Relaxed structures: PtSe2

Hydrostatic pressure was applied to PtSe2. The atoms and the lattice relaxed at each pressure.

PtSe2 (P-3m1), relaxed in PBE+D3(BJ) (VASP):
{"group": "P-3m1", "cell": {"a": 3.771, "c": 4.818}, "sites": [["Pt", "1a", 0, 0, 0], ["Se", "2d", "1/3", "2/3", 0.2658]]}

PtSe2 (P-3m1), at 0.5 GPa, relaxed in PBE+D3(BJ) (VASP):
{"group": "P-3m1", "cell": {"a": 3.768, "c": 4.787}, "sites": [["Pt", "1a", 0, 0, 0], ["Se", "2d", "1/3", "2/3", 0.2673]]}

PtSe2 (P-3m1), at 1 GPa, relaxed in PBE+D3(BJ) (VASP):
{"group": "P-3m1", "cell": {"a": 3.765, "c": 4.758}, "sites": [["Pt", "1a", 0, 0, 0], ["Se", "2d", "1/3", "2/3", 0.2687]]}

PtSe2 (P-3m1), at 2 GPa, relaxed in PBE+D3(BJ) (VASP):
{"group": "P-3m1", "cell": {"a": 3.759, "c": 4.71}, "sites": [["Pt", "1a", 0, 0, 0], ["Se", "2d", "1/3", "2/3", 0.271]]}

PtSe2 (P-3m1), at 2 GPa, relaxed in r2SCAN+rVV10 (VASP):
{"group": "P-3m1", "cell": {"a": 3.739, "c": 4.954}, "sites": [["Pt", "1a", 0, 0, 0], ["Se", "2d", "1/3", "2/3", 0.2599]]}
